Monoclinic HfZrTa4Nb2C8 from first principles

This crystal was built from ZrTa2NbC4 (R-3m; itself made from TaC by substitution) by replacing 50% of the Zr by Hf in an ordered pattern.

PBE: plane-wave DFT (GPAW), gave the structure
PET-OMAD-S: machine-learned potential, relaxed for itself

Computing times, on virtual CPUs of a shared server
Method | k-points | One run
PBE (GPAW) | 11×6×3 | 4 min on 8 CPUs
r2SCAN+rVV10 (VASP) | 11×6×3 | not given
PET-OMAD-S | n/a | under 1 s on 1 CPU
One run is the wall time to compute the 16-atom cell from scratch, at fixed geometry with those k-points, plus any analysis of its bands, orbitals and charges, which differs between methods.

The density of states is a broadened average over interpolated bands, and can be 20% or more from the value at the Fermi level itself. The formation energy's elemental references include diamond-cubic C.

The crystal is monoclinic (P2/m). Its primitive cell in extended XYZ format, in Å:
16
Lattice="-1.5993 -2.7701 0 -4.7974 2.7698 0.0014 1.6015 -0.9246 -10.4562" pbc="T T T"
C 0.008 -1.851 -9.068
C -1.604 0.926 -9.06
C -4.803 0.926 -1.387
C -1.592 0.919 -1.395
C 0.002 -0.001 -3.934
C -3.199 0 -3.931
C -3.198 1.846 -6.521
C -1.597 -0.925 -6.524
Hf 0 0 0
Zr -3.198 0 0.001
Nb 0.001 -1.847 -5.228
Nb -1.598 0.923 -5.227
Ta 0.002 -0.001 -7.79
Ta -3.196 -0.002 -7.787
Ta -3.198 1.846 -2.665
Ta -1.599 -0.923 -2.668

Method | Formation energy (eV/atom) | Volume per atom (Å³) | Bulk modulus (GPa) | Density of states within 0.4 eV of E_F (states/eV per atom)
PBE | −0.752 | 11.58 | n/a | 0.30
PET-OMAD-S | −0.783 | 11.29 | 277 | n/a

It has no band gap in PBE, and the states at the Fermi level are mainly Ta d and Nb d.

At 0 K, PET-OMAD-S finds no imaginary vibration in a supercell of 32 atoms.